Relaxed structures: LaPtGe2

Films of LaPtGe2 with (001) faces were cut to different thicknesses. Each has the bulk's composition, and bare surfaces. The in-plane lattice was held at the bulk's, and all atoms relaxed.

The (001) surface of LaPtGe2 (Cmcm), 4.4 Å film, relaxed in r2SCAN:
8
Lattice="8.9268 -0.0156 0 -1.0874 4.2855 0 0 0 15.2039" pbc="T T F"
Ge 3.699 3.219 6.359
Ge 7.806 1.981 6.515
La 1.814 0.46 6.667
Pt 5.404 1.371 6.663
Pt 2.436 2.899 8.541
La 6.025 3.809 8.537
Ge 0.033 2.289 8.688
Ge 4.14 1.05 8.845

The (001) surface of LaPtGe2 (Cmcm), 4.4 Å film, relaxed in PBEsol:
8
Lattice="8.8676 0 0 -1.0728 4.2279 0 0 0 15.2039" pbc="T T F"
Ge 3.644 3.175 6.35
Ge 7.757 1.968 6.512
Pt 5.365 1.361 6.64
La 1.808 0.459 6.698
La 5.986 3.769 8.506
Pt 2.43 2.867 8.564
Ge 0.038 2.26 8.692
Ge 4.151 1.053 8.854

The (001) surface of LaPtGe2 (Cmcm), 6.6 Å film, relaxed in r2SCAN:
12
Lattice="8.9268 -0.0156 0 -1.0874 4.2855 0 0 0 17.4077" pbc="T T F"
Ge 3.669 3.212 6.362
Ge 7.826 1.986 6.506
La 1.823 0.463 6.567
Pt 5.396 1.369 6.676
Ge 4.065 1.031 8.704
Ge 0.022 2.286 8.704
Pt 2.436 2.899 8.704
La 6.052 3.816 8.704
Pt 5.396 1.369 10.732
La 1.823 0.463 10.841
Ge 7.826 1.986 10.902
Ge 3.669 3.212 11.046

The (001) surface of LaPtGe2 (Cmcm), 6.6 Å film, relaxed in PBEsol:
12
Lattice="8.8676 0 0 -1.0728 4.2279 0 0 0 17.4077" pbc="T T F"
Ge 3.643 3.174 6.376
Ge 7.782 1.975 6.488
La 1.792 0.455 6.617
Pt 5.38 1.365 6.665
Ge 4.069 1.032 8.704
Ge 0.014 2.254 8.704
Pt 2.42 2.864 8.704
La 6.016 3.776 8.704
Pt 5.38 1.365 10.743
La 1.792 0.455 10.791
Ge 7.782 1.975 10.92
Ge 3.643 3.174 11.032

The (001) surface of LaPtGe2 (Cmcm), 8.8 Å film, relaxed in r2SCAN:
16
Lattice="8.9268 -0.0156 0 -1.0874 4.2855 0 0 0 19.6116" pbc="T T F"
Ge 3.648 3.206 6.337
Ge 7.845 1.991 6.528
La 1.88 0.477 6.607
Pt 5.43 1.378 6.628
La 6.027 3.81 8.639
Ge 4.179 1.06 8.709
Ge 0.062 2.296 8.704
Pt 2.467 2.907 8.703
Pt 5.372 1.363 10.909
Ge 7.778 1.973 10.907
Ge 3.66 3.209 10.903
La 1.812 0.46 10.973
Pt 2.409 2.892 12.983
La 5.96 3.793 13.004
Ge -0.006 2.279 13.083
Ge 4.191 1.063 13.274

The (001) surface of LaPtGe2 (Cmcm), 8.8 Å film, relaxed in PBEsol:
16
Lattice="8.8676 0 0 -1.0728 4.2279 0 0 0 19.6116" pbc="T T F"
Ge 3.619 3.168 6.358
Ge 7.796 1.978 6.518
Pt 5.403 1.371 6.634
La 1.862 0.472 6.653
Ge 4.157 1.055 8.718
Ge 0.051 2.263 8.704
Pt 2.439 2.869 8.708
La 5.991 3.77 8.655
Pt 5.356 1.359 10.903
Ge 7.743 1.965 10.907
Ge 3.638 3.173 10.893
La 1.803 0.458 10.956
Pt 2.391 2.857 12.978
La 5.933 3.755 12.959
Ge -0.001 2.25 13.094
Ge 4.176 1.06 13.253

The (001) surface of LaPtGe2 (Cmcm), 11.0 Å film, relaxed in r2SCAN:
20
Lattice="8.9268 -0.0156 0 -1.0874 4.2855 0 0 0 21.8154" pbc="T T F"
Ge 3.66 3.209 6.302
La 1.868 0.474 6.629
Pt 5.4 1.37 6.612
Ge 7.798 1.979 6.55
Ge 4.171 1.058 8.714
Ge 0.056 2.295 8.713
Pt 2.468 2.907 8.657
La 6.012 3.806 8.691
La 1.811 0.46 10.908
Pt 5.348 1.357 10.908
Ge 7.741 1.964 10.908
Ge 3.597 3.193 10.908
Ge 4.171 1.058 13.101
Ge 0.056 2.295 13.102
La 6.012 3.806 13.124
Pt 2.468 2.907 13.158
La 1.868 0.474 15.187
Pt 5.4 1.37 15.204
Ge 7.798 1.979 15.265
Ge 3.66 3.209 15.514

The (001) surface of LaPtGe2 (Cmcm), 11.0 Å film, relaxed in PBEsol:
20
Lattice="8.8676 0 0 -1.0728 4.2279 0 0 0 21.8154" pbc="T T F"
Ge 3.626 3.17 6.333
Ge 7.757 1.968 6.547
Pt 5.375 1.364 6.622
La 1.845 0.468 6.679
Ge 4.154 1.054 8.725
Ge 0.052 2.263 8.721
Pt 2.448 2.871 8.672
La 5.981 3.767 8.707
La 1.797 0.456 10.908
Pt 5.335 1.354 10.908
Ge 7.706 1.955 10.908
Ge 3.579 3.158 10.908
Ge 4.154 1.054 13.09
Ge 0.052 2.263 13.095
Pt 2.448 2.871 13.143
La 5.981 3.767 13.108
La 1.845 0.468 15.137
Pt 5.375 1.364 15.193
Ge 7.757 1.968 15.268
Ge 3.626 3.17 15.483
